Computed properties of BaCdCuAs2 (I-4m2)

BaCdCuAs2 was derived from BaMgCuAs2 (I-4m2) by replacing Mg by Cd.

Our DFT code relaxed the cell in r2SCAN, with our DFT code's soft PAW datasets, plane waves to 500 eV, Gaussian smearing of 0.1 eV. A copy was also relaxed with the hybrid HSE06 (our DFT code).

Computing times, on virtual CPUs of a shared AMD EPYC server
Method | k-points | One run
r2SCAN (our DFT code) | 9×9×9 | 85 s on 1 CPU
r2SCAN (VASP) | 9×9×9 | not given
r2SCAN+SOC (our DFT code) | 9×9×9 | 3.8 min on 4 CPUs
OFR2 (VASP) | 9×9×9 | not given
HSE06 (our DFT code) | 7×7×7 | 1.9 min on 6 CPUs
One run is the wall time to compute the 5-atom cell from scratch, at fixed geometry with those k-points, plus any analysis of its bands, orbitals and charges, which differs between methods.

The plasma energy is the unscreened one, from the bands' slopes on the Fermi surface, which was sampled on a fine grid of its own, and not on the k-mesh. It is not the plasmon's energy, which is shifted by transitions between bands. Among metals that have been measured, Drude fits to optical data mostly come within 10% of such values for simple and noble metals. They are up to about 40% lower for transition metals and their compounds, and lower still for strongly correlated ones. The mean over directions is a root mean square. The product ρλ of resistivity and mean free path follows from the Fermi surface alone, which was sampled on a fine grid of its own, and not on the k-mesh. It assumes one mean free path λ for all electrons, and gives neither ρ nor λ by itself. The smaller it is, the less resistivity a thin film's or wire's surfaces add. As a guide to real films it is rough: among metals that have been measured, fits to resistivity against thickness match it for some, and are larger for most, at times tenfold. The mean over directions is a harmonic one. HSE06 tends to make a metal's bands too wide and its moments too large, so a GGA is often nearer to measurement.

The crystal is tetragonal (I-4m2). Its primitive cell in extended XYZ format, in Å:
5
Lattice="0 -4.2625 0 -4.2625 0 0 2.1313 -2.1313 -6.5013" pbc="T T T"
Cd 0 -2.131 -3.251
Cu -2.131 -4.263 -3.251
As -2.131 -2.131 -1.695
As 0 -4.263 -4.806
Ba 0 0 0

Method | Formation energy (eV/atom) | Volume per atom (Å³) | Drude plasma energy (mean over directions), in eV | Resistivity times mean free path, ρλ (mean over directions), in 10⁻¹⁶ Ω m²
r2SCAN | −0.610 | 23.62 | 3.47 | 21.5
HSE06 | −0.591 | 23.48 | n/a | n/a

It has no band gap in r2SCAN. It has none in HSE06 either.

At 0 K, PBEsol in our DFT code finds no imaginary vibration at the zone centre, though the machine-learned potential PET-OMAD-S finds a vibration that is very soft or unstable.